Relaxed structures: CrSi2

In CrSi2, one Cr atom in 9 was replaced by Nb or Re. All runs used one cell of 27 atoms, in which the atoms and the lattice relaxed.

Nb substituting for Cr in CrSi2 (P6222), 1 in 9, spin-polarized, relaxed in r2SCAN (VASP):
27
Lattice="6.6256 3.8253 0 6.6391 -3.8487 -0.0003 -4.4214 0.0075 -6.3402" pbc="T T T"
Si 3.35 -3.226 -5.262
Nb 1.111 -1.919 -5.284
Cr 5.525 -1.923 -5.284
Si 7.747 -0.69 -5.307
Si -1.132 -0.613 -5.26
Si 3.359 -0.622 -5.284
Si 5.485 0.606 -5.284
Si 1.099 0.673 -5.306
Cr 3.315 1.905 -5.283
Si 6.642 -2.557 -3.183
Si 4.421 -1.29 -3.173
Cr 2.217 0.011 -3.165
Cr 6.628 -0.029 -3.171
Si 4.411 1.259 -3.169
Si 2.212 2.552 -3.173
Si -0.033 -1.235 -3.121
Cr 11.051 -0.017 -3.149
Si 8.876 1.224 -3.115
Si 5.553 -3.259 -1.107
Cr 3.303 -1.919 -1.057
Cr 7.758 -1.934 -1.063
Si 9.935 -0.658 -1.059
Si 5.511 -0.599 -1.112
Si 3.317 0.639 -1.054
Si 7.732 0.625 -1.055
Cr 5.524 1.905 -1.078
Si 1.12 -0.644 -1.045

Nb substituting for Cr in CrSi2 (P6222), 1 in 9, spin-polarized, relaxed in PBEsol (VASP) (doubtful):
27
Lattice="6.622 3.8232 0 6.6348 -3.8453 -0.0007 -4.4186 0.0067 -6.3384" pbc="T T T"
Si 3.347 -3.223 -5.262
Nb 1.11 -1.919 -5.282
Cr 5.522 -1.921 -5.282
Si 7.741 -0.688 -5.304
Si -1.131 -0.614 -5.261
Si 3.353 -0.623 -5.282
Si 5.486 0.608 -5.282
Si 1.099 0.671 -5.302
Cr 3.314 1.904 -5.283
Si 6.639 -2.553 -3.181
Si 4.419 -1.291 -3.172
Cr 2.216 0.011 -3.165
Cr 6.624 -0.026 -3.169
Si 4.408 1.261 -3.168
Si 2.21 2.546 -3.171
Cr 11.045 -0.017 -3.149
Si 8.869 1.23 -3.115
Si 6.591 2.582 -3.121
Si 5.545 -3.252 -1.106
Cr 3.303 -1.919 -1.058
Cr 7.752 -1.932 -1.061
Si 9.931 -0.659 -1.059
Si 5.513 -0.603 -1.111
Si 3.311 0.64 -1.055
Si 7.727 0.626 -1.055
Cr 5.52 1.905 -1.077
Si 1.122 -0.643 -1.046

Re substituting for Cr in CrSi2 (P6222), 1 in 9, spin-polarized, relaxed in r2SCAN (VASP):
27
Lattice="6.5819 3.8001 0 6.5859 -3.807 0.0261 -4.4018 0.0241 -6.361" pbc="T T T"
Si 3.318 -3.156 -5.264
Re 1.089 -1.883 -5.285
Cr 5.482 -1.865 -5.292
Si -1.129 -0.593 -5.282
Si 3.321 -0.595 -5.285
Si 7.679 -0.65 -5.288
Si 5.444 0.631 -5.285
Si 1.102 0.683 -5.306
Cr 3.302 1.912 -5.278
Cr 4.348 -3.775 -3.172
Si 6.578 -2.519 -3.175
Si 4.374 -1.261 -3.176
Si 8.769 -1.253 -3.156
Cr 2.178 0.01 -3.174
Cr 6.58 0.009 -3.174
Si 4.375 1.289 -3.159
Si 8.784 1.254 -3.11
Si 6.547 2.575 -3.114
Si 5.499 -3.21 -1.095
Si 5.473 -0.612 -1.098
Si 3.295 0.628 -1.053
Cr 3.294 -1.899 -1.035
Cr 7.675 -1.911 -1.035
Si 1.103 -0.637 -1.033
Si 9.881 -0.648 -1.05
Si 7.673 0.625 -1.033
Cr 5.482 1.86 -1.037

Re substituting for Cr in CrSi2 (P6222), 1 in 9, spin-polarized, relaxed in PBEsol (VASP):
27
Lattice="6.5819 3.8 0 6.5828 -3.8017 0.0001 -4.3883 0.0006 -6.3513" pbc="T T T"
Si 3.321 -3.179 -5.283
Re 1.1 -1.899 -5.293
Cr 5.48 -1.894 -5.295
Si 7.678 -0.668 -5.303
Si -1.127 -0.618 -5.283
Si 3.322 -0.616 -5.293
Si 5.453 0.614 -5.293
Si 1.102 0.664 -5.303
Cr 3.294 1.892 -5.291
Si 4.384 -1.278 -3.183
Cr 2.187 -0.005 -3.174
Cr 6.595 0.005 -3.188
Cr 10.965 -0.003 -3.177
Si 0.006 1.276 -3.191
Si 4.383 1.268 -3.173
Si 2.194 2.532 -3.178
Si 8.799 1.244 -3.12
Si 6.562 2.554 -3.124
Si 5.494 -3.196 -1.11
Cr 7.672 -1.905 -1.06
Si 5.478 -0.603 -1.115
Si 9.872 -0.64 -1.061
Si 3.29 0.634 -1.056
Si 7.668 0.634 -1.051
Cr 5.48 1.896 -1.057
Cr 3.303 -1.892 -1.046
Si 1.108 -0.633 -1.043
